Crystal record: FeMn4Ni4 (I4/mmm)

This crystal was derived from FeCo4Ni4 (I4/mmm) by replacing Co by Mn.

Structure relaxed by PBEsol in the program VASP. Also run on that structure: r2SCAN (VASP). Relaxed separately: the machine-learned potential PET-OMat-S.

Computing times, on virtual CPUs of a shared Intel Xeon server
Method | k-points | One run
PBEsol (VASP) | 9×9×9 | not given
r2SCAN (VASP) | 9×9×9 | not given
PET-OMat-S | n/a | under 1 s on 1 CPU
PBEsol+DMFT (w2dynamics) | 12×12×12 | 12 min on 16 CPUs
One run is the wall time to compute the 9-atom cell from scratch, at fixed geometry with those k-points, plus any analysis of its bands, orbitals and charges, which differs between methods. DMFT's k-points and times are for primitive cells, which can have fewer atoms, and one run covers its bands and all the iterations of its loop.

The properties listed below are for a state without spin. A further run found that under PBEsol a magnetic state lies lower, so the missing moment comes from the set-up and isn't that functional's prediction. Bulk FeMn4Ni4 was computed without spin, since parallel spins gain little or nothing in it. At its relaxed geometry under PBEsol, an antiparallel start keeps its moments and ends about 30 meV per magnetic atom lower, so the moment, gap and stability given are not the ground state's. The formation energy's elemental references include antiferromagnetic fcc Mn. The density of states is a broadened average over interpolated bands, and can be 20% or more from the value at the Fermi level itself.

The crystal is tetragonal (I4/mmm). Its primitive cell in extended XYZ format, in Å:
9
Lattice="-3.6513 3.6513 1.7244 3.6513 -3.6513 1.7244 3.6513 3.6513 -1.7244" pbc="T T T"
Fe 0 0 0
Mn 2.461 2.461 0
Mn 1.191 1.191 1.724
Mn 1.191 -1.191 1.724
Mn -1.191 1.191 1.724
Ni 2.407 0 0
Ni 4.896 0 0
Ni 0 2.407 0
Ni 0 4.896 0

Property | PBEsol | PET-OMat-S | r2SCAN
Formation energy (eV/atom) | 0.005 | 0.009 | n/a
Volume per atom (Å³) | 10.22 | 10.69 | n/a
Bulk modulus (GPa) | n/a | 112 | n/a
Density of states at E_F (states/eV per atom) | 1.33 | n/a | 1.19

It has no band gap in PBEsol, and the states at the Fermi level are mainly Mn d and Ni d. Dynamical mean-field theory (PBEsol+DMFT in w2dynamics; U = 6.6 eV and J = 0.82 eV on Fe d; U = 6 eV and J = 0.76 eV on Mn d; U = 8.5 eV and J = 0.93 eV on Ni d) describes the paramagnet at 600 K. Such results depend on U and J. The paramagnet is a metal whose quasiparticles are damped, so its mass enhancement is rough. It has a mass enhancement of 2.0 and unscreened d moments of up to 1.0 μB.

At 0 K, PET-OMat-S finds no imaginary vibration in a supercell of 72 atoms.